Relaxed structures: Cd3HgTe4

In Cd3HgTe4, every Cd atom was replaced by Mg, Mn, Zn or Pb. Each began in the structure of Cd3HgTe4, and the atoms and the lattice relaxed within its symmetry.

Mg3HgTe4 (R3m), relaxed in r2SCAN:
{"group": "R3m", "cell": {"a": 4.599, "c": 44.833}, "sites": [["Hg", "3a", 0, 0, 0.7496], ["Mg", "3a", 0, 0, 0.2502], ["Mg", "3a", 0, 0, 0.5009], ["Mg", "3a", 0, 0, 0.9999], ["Te", "3a", 0, 0, 0.1877], ["Te", "3a", 0, 0, 0.4384], ["Te", "3a", 0, 0, 0.6862], ["Te", "3a", 0, 0, 0.9372]]}

Mn3HgTe4 (R3m), spin-polarized, not the ground state, relaxed in PBEsol:
{"group": "R3m", "cell": {"a": 4.477, "c": 43.325}, "sites": [["Hg", "3a", 0, 0, 0.2509], ["Mn", "3a", 0, 0, 0.0009], ["Mn", "3a", 0, 0, 0.4979], ["Mn", "3a", 0, 0, 0.7496], ["Te", "3a", 0, 0, 0.0634], ["Te", "3a", 0, 0, 0.3156], ["Te", "3a", 0, 0, 0.5596], ["Te", "3a", 0, 0, 0.8122]]}

Pb3HgTe4 (R3m), unstable to distortion according to a learned potential, relaxed in r2SCAN:
{"group": "R3m", "cell": {"a": 4.572, "c": 57.889}, "sites": [["Hg", "3a", 0, 0, 0.2511], ["Pb", "3a", 0, 0, 0.5069], ["Pb", "3a", 0, 0, 0.7519], ["Pb", "3a", 0, 0, 0.9966], ["Te", "3a", 0, 0, 0.0581], ["Te", "3a", 0, 0, 0.3032], ["Te", "3a", 0, 0, 0.5691], ["Te", "3a", 0, 0, 0.813]]}

Pb3HgTe4 (R3m), held on the lattice of Cd3HgTe4, relaxed in r2SCAN:
{"group": "R3m", "cell": {"a": 4.642, "c": 45.419}, "sites": [["Hg", "3a", 0, 0, 0.2243], ["Pb", "3a", 0, 0, 0.5168], ["Pb", "3a", 0, 0, 0.7541], ["Pb", "3a", 0, 0, 0.993], ["Te", "3a", 0, 0, 0.0575], ["Te", "3a", 0, 0, 0.2981], ["Te", "3a", 0, 0, 0.587], ["Te", "3a", 0, 0, 0.8192]]}

Pb3HgTe4 (R3m), held on the lattice of Cd3HgTe4, relaxed in PBEsol:
{"group": "R3m", "cell": {"a": 4.595, "c": 44.951}, "sites": [["Hg", "3a", 0, 0, 0.2233], ["Pb", "3a", 0, 0, 0.518], ["Pb", "3a", 0, 0, 0.7542], ["Pb", "3a", 0, 0, 0.9924], ["Te", "3a", 0, 0, 0.0569], ["Te", "3a", 0, 0, 0.2969], ["Te", "3a", 0, 0, 0.589], ["Te", "3a", 0, 0, 0.8193]]}
